Computed properties of Zr6HgZn (Pm-3)

Zr6HgZn was modelled from Zr6AgGa (Pm-3) by replacing Ga by Zn, then replacing Ag by Hg.

VASP relaxed the cell in r2SCAN, with PBE PAW potentials (Zn, Zr_sv, Hg), a 500 eV cutoff, Gaussian smearing of 0.1 eV. A copy was also relaxed with PBEsol (GPAW) and the machine-learned potential PET-OMat-S.

Computing times, on virtual CPUs of a shared Intel Xeon server
Method | k-points | One run
r2SCAN (VASP) | 8×8×8 | not given
r2SCAN (GPAW) | 8×8×8 | 8.4 min on 8 CPUs
PBEsol (GPAW) | 8×8×8 | 9.1 min on 2 CPUs
OFR2 (VASP) | 8×8×8 | not given
PET-OMat-S | n/a | under 1 s on 1 CPU
One run is the wall time to compute the 8-atom cell from scratch, at fixed geometry with those k-points, plus any analysis of its bands, orbitals and charges, which differs between methods.

The density of states is a broadened average over interpolated bands, and can be 20% or more from the value at the Fermi level itself.

Property | Method and value
Formation energy (eV/atom) | r2SCAN gives −0.173, PBEsol gives −0.209, PET-OMat-S gives −0.150
Volume per atom (Å³) | r2SCAN gives 21.25, PBEsol gives 20.39, PET-OMat-S gives 21.44
Bulk modulus (GPa) | PET-OMat-S gives 98
Density of states at E_F (states/eV per atom) | r2SCAN gives 0.86, PBEsol gives 0.85

It has no band gap in r2SCAN, and the states at the Fermi level are mainly Zr d.

At 0 K, PET-OMat-S finds no imaginary vibration in a supercell of 64 atoms.

{"space_group": "Pm-3 (No. 200)", "abc_angstrom": [5.539, 5.539, 5.539], "angles": [90, 90, 90], "sites": [["Zn", "1b", 0.5, 0.5, 0.5], ["Zr", "6f", 0, 0.5, 0.2518], ["Hg", "1a", 0, 0, 0]]}